Relaxed structures: Al3P2As

One point defect at a time was put into Al3P2As: Al-on-P antisite (site 1 of 2); As vacancy; H interstitial. The perfect cell has 24 atoms. Its lattice was held, and the atoms relaxed.

A neutral Al-on-P antisite (site 1 of 2) in Al3P2As (P3m1), 24-atom cell, relaxed in r2SCAN (VASP):
{"group": "P3m1", "cell": {"a": 7.833, "c": 9.596}, "sites": [["Al", "1a", 0, 0, 0.4286], ["Al", "1a", 0, 0, 0.6865], ["Al", "1b", "1/3", "2/3", 0.9821], ["Al", "1c", "2/3", "1/3", 0.3413], ["Al", "3d", 0.1759, 0.3519, 0.3291], ["Al", "3d", 0.3381, 0.1691, 0.9964], ["Al", "3d", 0.5006, 0.0011, 0.6679], ["As", "1c", "2/3", "1/3", 0.091], ["As", "3d", 0.1689, 0.3377, 0.0772], ["P", "1b", "1/3", "2/3", 0.7389], ["P", "3d", 0.3388, 0.1694, 0.7525], ["P", "3d", 0.5009, 0.0019, 0.4208]]}

A neutral Al-on-P antisite (site 1 of 2) in Al3P2As (P3m1), 24-atom cell, relaxed in PBEsol (GPAW):
{"group": "P3m1", "cell": {"a": 7.841, "c": 9.606}, "sites": [["Al", "1a", 0, 0, 0.4291], ["Al", "1a", 0, 0, 0.6873], ["Al", "1b", "1/3", "2/3", 0.9808], ["Al", "1c", "2/3", "1/3", 0.3422], ["Al", "3d", 0.1758, 0.3516, 0.3292], ["Al", "3d", 0.3385, 0.1693, 0.9964], ["Al", "3d", 0.5006, 0.0013, 0.6679], ["As", "1c", "2/3", "1/3", 0.0919], ["As", "3d", 0.169, 0.338, 0.077], ["P", "1b", "1/3", "2/3", 0.7377], ["P", "3d", 0.339, 0.1695, 0.7522], ["P", "3d", 0.5009, 0.0017, 0.421]]}

A neutral As vacancy in Al3P2As (P3m1), 24-atom cell, spin-polarized, relaxed in r2SCAN (VASP):
{"group": "P3m1", "cell": {"a": 7.833, "c": 9.596}, "sites": [["Al", "1a", 0, 0, 0.3149], ["Al", "1b", "1/3", "2/3", 0.6763], ["Al", "1c", "2/3", "1/3", 0.9913], ["Al", "3d", 0.0002, 0.5001, 0.3394], ["Al", "3d", 0.1562, 0.3123, 0.0034], ["Al", "3d", 0.3292, 0.1646, 0.6635], ["As", "3d", 0.0002, 0.5001, 0.0836], ["P", "1b", "1/3", "2/3", 0.4248], ["P", "1c", "2/3", "1/3", 0.7406], ["P", "3d", 0.1642, 0.3284, 0.7529], ["P", "3d", 0.3277, 0.1639, 0.4131]]}

A neutral As vacancy in Al3P2As (P3m1), 24-atom cell, spin-polarized, relaxed in PBEsol (GPAW):
{"group": "P3m1", "cell": {"a": 7.841, "c": 9.606}, "sites": [["Al", "1a", 0, 0, 0.3074], ["Al", "1b", "1/3", "2/3", 0.6778], ["Al", "1c", "2/3", "1/3", 0.9901], ["Al", "3d", 0.155, 0.31, 0.0051], ["Al", "3d", 0.3281, 0.1641, 0.6628], ["Al", "3d", 0.5001, 0.0002, 0.3404], ["As", "3d", 0.0006, 0.5003, 0.0841], ["P", "1b", "1/3", "2/3", 0.4258], ["P", "1c", "2/3", "1/3", 0.7387], ["P", "3d", 0.164, 0.328, 0.7542], ["P", "3d", 0.3254, 0.1627, 0.412]]}

A neutral H interstitial in Al3P2As (P3m1), 24-atom cell, relaxed in r2SCAN (VASP):
25
Lattice="3.9166 -6.7838 0 -7.8332 0 0 0 0 -9.5962" pbc="T T T"
Al -1.98 -3.423 -9.507
Al 1.907 -3.422 -9.475
Al -3.955 -0.003 -9.507
Al -0.028 -0.016 -9.54
P -3.903 -6.776 -7.189
P -1.986 -3.402 -7.142
P 1.911 -3.419 -7.118
P -3.939 -0.019 -7.142
Al -1.937 -1.118 -6.484
Al -3.947 -4.531 -6.398
Al -0.046 -4.549 -6.369
Al -5.897 -1.152 -6.398
P -1.735 -1.002 -4.119
P -3.942 -4.604 -4.029
P -0.044 -4.548 -4.007
P -5.959 -1.112 -4.029
H -2.972 -1.716 -3.795
Al -1.981 -5.666 -3.226
Al 1.919 -5.61 -3.217
Al 0.018 -2.317 -3.217
Al -4.444 -2.566 -3.042
As -1.989 -5.671 -0.794
As 1.921 -5.671 -0.78
As -0.034 -2.284 -0.78
As -3.958 -2.285 -0.71

A neutral H interstitial in Al3P2As (P3m1), 24-atom cell, relaxed in PBEsol (GPAW):
25
Lattice="3.9206 -6.7907 0 -7.8412 0 0 0 0 -9.6061" pbc="T T T"
Al -0.029 -6.778 -9.513
Al -1.964 -3.427 -9.513
Al 1.926 -3.415 -9.485
Al -0.028 -0.016 -9.546
P -3.908 -6.783 -7.193
P -1.986 -3.406 -7.148
P 1.912 -3.423 -7.124
P -3.942 -0.017 -7.148
Al -1.942 -1.121 -6.491
Al -0.047 -4.554 -6.377
Al -3.95 -4.534 -6.414
Al -5.901 -1.154 -6.414
P -1.756 -1.014 -4.12
P -3.937 -4.615 -4.046
P -0.038 -4.549 -4.015
P -5.965 -1.102 -4.046
H -2.996 -1.73 -3.786
Al -1.976 -5.668 -3.23
Al 1.924 -5.615 -3.226
Al 0.02 -2.317 -3.226
Al -4.53 -2.615 -3.01
As -1.989 -5.675 -0.796
As 1.933 -5.665 -0.787
As -0.019 -2.284 -0.787
As -3.939 -2.274 -0.703
